Relaxed structures: Bi2SbAsSe3Te3

In a sheet of Bi2SbAsSe3Te3, every Bi atom was replaced by Sc, Ga or In. Each began in the structure of Bi2SbAsSe3Te3, and the atoms and the in-plane lattice relaxed within its symmetry.

A sheet of Sc2SbAsSe3Te3, relaxed in PBEsol:
10
Lattice="6.9151 0 0 0 3.9879 0 0 0 19.9251" pbc="T T F"
Te 4.619 0 6.629
Se 1.143 1.994 6.909
Sc 2.259 0 8.141
Sc 5.811 1.994 8.198
Te 0.041 0 10.141
Te 3.424 1.994 10.054
Sb 4.607 0 12.093
As 1.131 1.994 12.105
Se 2.159 0 13.455
Se 5.924 1.994 13.518

A sheet of Ga2SbAsSe3Te3, relaxed in PBEsol:
10
Lattice="6.8724 0 0 0 4.039 0 0 0 19.7618" pbc="T T F"
Te 3.747 0 6.512
Se 0.305 2.02 6.742
Ga 1.415 0 7.801
Ga 4.961 2.02 7.793
Te 3.897 2.02 10.119
Te 0.617 0 10.235
Sb 5.056 0 12.064
As 1.621 2.02 12.111
Se 2.791 0 13.479
Se 6.516 2.02 13.532

A sheet of In2SbAsSe3Te3, relaxed in PBEsol:
10
Lattice="7.0238 0 0 0 4.0874 0 0 0 19.997" pbc="T T F"
Te 4.659 0 6.674
Se 1.04 2.044 6.868
In 2.224 0 8.083
In 5.805 2.044 8.295
Te 0.131 0 10.236
Te 3.517 2.044 10.182
Sb 4.698 0 12.112
As 1.164 2.044 12.156
Se 2.269 0 13.468
Se 6.099 2.044 13.544

A sheet of In2SbAsSe3Te3, held on the lattice of Bi2SbAsSe3Te3, relaxed in PBEsol:
10
Lattice="7.1328 0 0 0 4.1052 0 0 0 20.3387" pbc="T T F"
Te 4.696 0 6.866
Se 1.04 2.053 7.052
In 2.235 0 8.259
In 5.886 2.053 8.455
Te 3.595 2.053 10.347
Te 0.13 0 10.391
Sb 4.777 0 12.263
As 1.186 2.053 12.292
Se 2.322 0 13.585
Se 6.232 2.053 13.667
